Relaxed structures: Pt3Pd5

In Pt3Pd5, every Pd atom was replaced by Ni or Cu. Each began in the structure of Pt3Pd5, and the atoms and the lattice relaxed within its symmetry.

Pt3Pd5 (I-4m2), relaxed in PBEsol (VASP):
{"group": "I-4m2", "cell": {"a": 3.881, "c": 15.576}, "sites": [["Pd", "2a", 0, 0, 0], ["Pd", "4e", 0, 0, 0.2508], ["Pd", "4f", 0, 0.5, 0.1245], ["Pt", "2b", 0, 0, 0.5], ["Pt", "4f", 0, 0.5, 0.6257]]}

Pt3Pd5 (I-4m2), relaxed in BEEF-vdW (VASP):
{"group": "I-4m2", "cell": {"a": 3.978, "c": 15.929}, "sites": [["Pd", "2a", 0, 0, 0], ["Pd", "4e", 0, 0, 0.2509], ["Pd", "4f", 0, 0.5, 0.1243], ["Pt", "2b", 0, 0, 0.5], ["Pt", "4f", 0, 0.5, 0.6254]]}

Pt3Ni5 (I-4m2), spin-polarized, relaxed in r2SCAN (VASP):
{"group": "I-4m2", "cell": {"a": 3.67, "c": 14.903}, "sites": [["Ni", "2a", 0, 0, 0], ["Ni", "4e", 0, 0, 0.25], ["Ni", "4f", 0, 0.5, 0.1294], ["Pt", "2b", 0, 0, 0.5], ["Pt", "4f", 0, 0.5, 0.6309]]}

Pt3Ni5 (I-4m2), spin-polarized, relaxed in BEEF-vdW (VASP):
{"group": "I-4m2", "cell": {"a": 3.719, "c": 15.103}, "sites": [["Ni", "2a", 0, 0, 0], ["Ni", "4e", 0, 0, 0.2499], ["Ni", "4f", 0, 0.5, 0.1294], ["Pt", "2b", 0, 0, 0.5], ["Pt", "4f", 0, 0.5, 0.6309]]}

Pt3Cu5 (I-4m2), relaxed in PBEsol (VASP):
{"group": "I-4m2", "cell": {"a": 3.705, "c": 14.971}, "sites": [["Cu", "2a", 0, 0, 0], ["Cu", "4e", 0, 0, 0.2496], ["Cu", "4f", 0, 0.5, 0.1282], ["Pt", "2b", 0, 0, 0.5], ["Pt", "4f", 0, 0.5, 0.6305]]}

Pt3Cu5 (I-4m2), relaxed in BEEF-vdW (VASP):
{"group": "I-4m2", "cell": {"a": 3.784, "c": 15.378}, "sites": [["Cu", "2a", 0, 0, 0], ["Cu", "4e", 0, 0, 0.2496], ["Cu", "4f", 0, 0.5, 0.1277], ["Pt", "2b", 0, 0, 0.5], ["Pt", "4f", 0, 0.5, 0.6306]]}

Pt3Ni5 (I-4m2), held on the lattice of Pt3Pd5, spin-polarized, relaxed in r2SCAN (VASP):
{"group": "I-4m2", "cell": {"a": 3.916, "c": 15.715}, "sites": [["Ni", "2a", 0, 0, 0], ["Ni", "4e", 0, 0, 0.2506], ["Ni", "4f", 0, 0.5, 0.1252], ["Pt", "2b", 0, 0, 0.5], ["Pt", "4f", 0, 0.5, 0.631]]}

Pt3Ni5 (I-4m2), held on the lattice of Pt3Pd5, spin-polarized, relaxed in PBEsol (VASP):
{"group": "I-4m2", "cell": {"a": 3.881, "c": 15.576}, "sites": [["Ni", "2a", 0, 0, 0], ["Ni", "4e", 0, 0, 0.2499], ["Ni", "4f", 0, 0.5, 0.1268], ["Pt", "2b", 0, 0, 0.5], ["Pt", "4f", 0, 0.5, 0.6305]]}

Pt3Ni5 (I-4m2), held on the lattice of Pt3Pd5, spin-polarized, relaxed in BEEF-vdW (VASP):
{"group": "I-4m2", "cell": {"a": 3.979, "c": 15.923}, "sites": [["Ni", "2a", 0, 0, 0], ["Ni", "4e", 0, 0, 0.2503], ["Ni", "4f", 0, 0.5, 0.1267], ["Pt", "2b", 0, 0, 0.5], ["Pt", "4f", 0, 0.5, 0.6313]]}
